Relaxed structures: PaIr3

Biaxial strain was applied to PaIr3 in the (001) plane. Positive strain is tensile. The atoms and the rest of the lattice relaxed, so that the only stress is the imposed one.

PaIr3 (Pm-3m), relaxed in r2SCAN (our DFT code):
{"group": "Pm-3m", "cell": {"a": 4.063}, "sites": [["Ir", "3c", 0, 0.5, 0.5], ["Pa", "1a", 0, 0, 0]]}

PaIr3 (Pm-3m), relaxed in PBEsol (our DFT code):
{"group": "Pm-3m", "cell": {"a": 4.037}, "sites": [["Ir", "3c", 0, 0.5, 0.5], ["Pa", "1a", 0, 0, 0]]}

PaIr3 (Pm-3m), relaxed in optB86b-vdW (VASP):
{"group": "Pm-3m", "cell": {"a": 4.071}, "sites": [["Ir", "3c", 0, 0.5, 0.5], ["Pa", "1a", 0, 0, 0]]}

PaIr3 (Pm-3m), relaxed in r2SCAN+SOC (our DFT code):
{"group": "Pm-3m", "cell": {"a": 4.064}, "sites": [["Ir", "3c", 0, 0.5, 0.5], ["Pa", "1a", 0, 0, 0]]}

PaIr3 (Pm-3m), -2.4% biaxial strain in the (001) plane, relaxed in r2SCAN (our DFT code):
{"group": "P4/mmm", "cell": {"a": 3.966, "c": 4.15}, "sites": [["Ir", "1c", 0.5, 0.5, 0], ["Ir", "2e", 0, 0.5, 0.5], ["Pa", "1a", 0, 0, 0]]}

PaIr3 (Pm-3m), -2.4% biaxial strain in the (001) plane, relaxed in PBEsol (our DFT code):
{"group": "P4/mmm", "cell": {"a": 3.941, "c": 4.126}, "sites": [["Ir", "1c", 0.5, 0.5, 0], ["Ir", "2e", 0, 0.5, 0.5], ["Pa", "1a", 0, 0, 0]]}

PaIr3 (Pm-3m), -2.4% biaxial strain in the (001) plane, relaxed in r2SCAN+SOC (our DFT code):
{"group": "P4/mmm", "cell": {"a": 3.966, "c": 4.15}, "sites": [["Ir", "1c", 0.5, 0.5, 0], ["Ir", "2e", 0, 0.5, 0.5], ["Pa", "1a", 0, 0, 0]]}

PaIr3 (Pm-3m), -1.2% biaxial strain in the (001) plane, relaxed in r2SCAN (our DFT code):
{"group": "P4/mmm", "cell": {"a": 4.014, "c": 4.106}, "sites": [["Ir", "1c", 0.5, 0.5, 0], ["Ir", "2e", 0, 0.5, 0.5], ["Pa", "1a", 0, 0, 0]]}

PaIr3 (Pm-3m), -1.2% biaxial strain in the (001) plane, relaxed in PBEsol (our DFT code):
{"group": "P4/mmm", "cell": {"a": 3.989, "c": 4.081}, "sites": [["Ir", "1c", 0.5, 0.5, 0], ["Ir", "2e", 0, 0.5, 0.5], ["Pa", "1a", 0, 0, 0]]}

PaIr3 (Pm-3m), -1.2% biaxial strain in the (001) plane, relaxed in r2SCAN+SOC (our DFT code):
{"group": "P4/mmm", "cell": {"a": 4.015, "c": 4.106}, "sites": [["Ir", "1c", 0.5, 0.5, 0], ["Ir", "2e", 0, 0.5, 0.5], ["Pa", "1a", 0, 0, 0]]}

PaIr3 (Pm-3m), +1.2% biaxial strain in the (001) plane, relaxed in r2SCAN (our DFT code):
{"group": "P4/mmm", "cell": {"a": 4.112, "c": 4.021}, "sites": [["Ir", "1c", 0.5, 0.5, 0], ["Ir", "2e", 0, 0.5, 0.5], ["Pa", "1a", 0, 0, 0]]}

PaIr3 (Pm-3m), +1.2% biaxial strain in the (001) plane, relaxed in PBEsol (our DFT code):
{"group": "P4/mmm", "cell": {"a": 4.086, "c": 3.995}, "sites": [["Ir", "1c", 0.5, 0.5, 0], ["Ir", "2e", 0, 0.5, 0.5], ["Pa", "1a", 0, 0, 0]]}

PaIr3 (Pm-3m), +1.2% biaxial strain in the (001) plane, relaxed in r2SCAN+SOC (our DFT code):
{"group": "P4/mmm", "cell": {"a": 4.113, "c": 4.022}, "sites": [["Ir", "1c", 0.5, 0.5, 0], ["Ir", "2e", 0, 0.5, 0.5], ["Pa", "1a", 0, 0, 0]]}

PaIr3 (Pm-3m), +2.4% biaxial strain in the (001) plane, relaxed in r2SCAN (our DFT code):
{"group": "P4/mmm", "cell": {"a": 4.161, "c": 3.979}, "sites": [["Ir", "1c", 0.5, 0.5, 0], ["Ir", "2e", 0, 0.5, 0.5], ["Pa", "1a", 0, 0, 0]]}

PaIr3 (Pm-3m), +2.4% biaxial strain in the (001) plane, relaxed in PBEsol (our DFT code):
{"group": "P4/mmm", "cell": {"a": 4.134, "c": 3.952}, "sites": [["Ir", "1c", 0.5, 0.5, 0], ["Ir", "2e", 0, 0.5, 0.5], ["Pa", "1a", 0, 0, 0]]}

PaIr3 (Pm-3m), +2.4% biaxial strain in the (001) plane, relaxed in optB86b-vdW (VASP):
{"group": "P4/mmm", "cell": {"a": 4.169, "c": 3.983}, "sites": [["Ir", "1c", 0.5, 0.5, 0], ["Ir", "2e", 0, 0.5, 0.5], ["Pa", "1a", 0, 0, 0]]}

PaIr3 (Pm-3m), +2.4% biaxial strain in the (001) plane, relaxed in r2SCAN+SOC (our DFT code):
{"group": "P4/mmm", "cell": {"a": 4.161, "c": 3.98}, "sites": [["Ir", "1c", 0.5, 0.5, 0], ["Ir", "2e", 0, 0.5, 0.5], ["Pa", "1a", 0, 0, 0]]}

PaIr3 (Pm-3m), +2.4% biaxial strain in the (001) plane, other dimensions held, relaxed in r2SCAN (our DFT code):
{"group": "P4/mmm", "cell": {"a": 4.161, "c": 4.063}, "sites": [["Ir", "1c", 0.5, 0.5, 0], ["Ir", "2e", 0, 0.5, 0.5], ["Pa", "1a", 0, 0, 0]]}

PaIr3 (Pm-3m), +2.4% biaxial strain in the (001) plane, other dimensions held, relaxed in PBEsol (our DFT code):
{"group": "P4/mmm", "cell": {"a": 4.134, "c": 4.037}, "sites": [["Ir", "1c", 0.5, 0.5, 0], ["Ir", "2e", 0, 0.5, 0.5], ["Pa", "1a", 0, 0, 0]]}

PaIr3 (Pm-3m), +2.4% biaxial strain in the (001) plane, other dimensions held, relaxed in r2SCAN+SOC (our DFT code):
{"group": "P4/mmm", "cell": {"a": 4.161, "c": 4.064}, "sites": [["Ir", "1c", 0.5, 0.5, 0], ["Ir", "2e", 0, 0.5, 0.5], ["Pa", "1a", 0, 0, 0]]}
